Relaxed structures: NbMo

In NbMo, every Mo atom was replaced by Ta, W or Re. Each began in the structure of NbMo, and the atoms and the lattice relaxed within its symmetry.

NbMo (Cmmm), relaxed in mBEEF (VASP):
{"group": "Cmmm", "cell": {"a": 3.198, "b": 4.543, "c": 4.487}, "sites": [["Mo", "2a", 0, 0, 0], ["Nb", "2c", 0, 0.5, 0.5]]}

NbMo (Cmmm), relaxed in MS2 (VASP):
{"group": "Cmmm", "cell": {"a": 3.221, "b": 4.579, "c": 4.52}, "sites": [["Mo", "2a", 0, 0, 0], ["Nb", "2c", 0, 0.5, 0.5]]}

NbTa (Cmmm), relaxed in r2SCAN (VASP):
{"group": "Cmmm", "cell": {"a": 3.304, "b": 4.662, "c": 4.686}, "sites": [["Nb", "2c", 0, 0.5, 0.5], ["Ta", "2a", 0, 0, 0]]}

NbTa (Cmmm), relaxed in mBEEF (VASP):
{"group": "Cmmm", "cell": {"a": 3.263, "b": 4.62, "c": 4.619}, "sites": [["Nb", "2c", 0, 0.5, 0.5], ["Ta", "2a", 0, 0, 0]]}

NbTa (Cmmm), relaxed in MS2 (VASP):
{"group": "Cmmm", "cell": {"a": 3.292, "b": 4.653, "c": 4.659}, "sites": [["Nb", "2c", 0, 0.5, 0.5], ["Ta", "2a", 0, 0, 0]]}

NbW (Cmmm), relaxed in mBEEF (VASP):
{"group": "Cmmm", "cell": {"a": 3.187, "b": 4.511, "c": 4.526}, "sites": [["Nb", "2c", 0, 0.5, 0.5], ["W", "2a", 0, 0, 0]]}

NbRe (Cmmm), relaxed in r2SCAN (VASP):
{"group": "Cmmm", "cell": {"a": 3.178, "b": 4.519, "c": 4.487}, "sites": [["Nb", "2c", 0, 0.5, 0.5], ["Re", "2a", 0, 0, 0]]}

NbRe (Cmmm), relaxed in PBEsol (VASP):
{"group": "Cmmm", "cell": {"a": 3.156, "b": 4.488, "c": 4.465}, "sites": [["Nb", "2c", 0, 0.5, 0.5], ["Re", "2a", 0, 0, 0]]}

NbRe (Cmmm), relaxed in mBEEF (VASP):
{"group": "Cmmm", "cell": {"a": 3.144, "b": 4.47, "c": 4.445}, "sites": [["Nb", "2c", 0, 0.5, 0.5], ["Re", "2a", 0, 0, 0]]}

NbRe (Cmmm), relaxed in MS2 (VASP):
{"group": "Cmmm", "cell": {"a": 3.172, "b": 4.507, "c": 4.486}, "sites": [["Nb", "2c", 0, 0.5, 0.5], ["Re", "2a", 0, 0, 0]]}

NbTa (Cmmm), held on the lattice of NbMo, relaxed in r2SCAN (VASP):
{"group": "Cmmm", "cell": {"a": 3.218, "b": 4.604, "c": 4.5}, "sites": [["Nb", "2c", 0, 0.5, 0.5], ["Ta", "2a", 0, 0, 0]]}

NbTa (Cmmm), held on the lattice of NbMo, relaxed in PBEsol (VASP):
{"group": "Cmmm", "cell": {"a": 3.194, "b": 4.541, "c": 4.485}, "sites": [["Nb", "2c", 0, 0.5, 0.5], ["Ta", "2a", 0, 0, 0]]}

NbTa (Cmmm), held on the lattice of NbMo, relaxed in mBEEF (VASP):
{"group": "Cmmm", "cell": {"a": 3.198, "b": 4.543, "c": 4.487}, "sites": [["Nb", "2c", 0, 0.5, 0.5], ["Ta", "2a", 0, 0, 0]]}

NbTa (Cmmm), held on the lattice of NbMo, relaxed in MS2 (VASP):
{"group": "Cmmm", "cell": {"a": 3.221, "b": 4.579, "c": 4.52}, "sites": [["Nb", "2c", 0, 0.5, 0.5], ["Ta", "2a", 0, 0, 0]]}
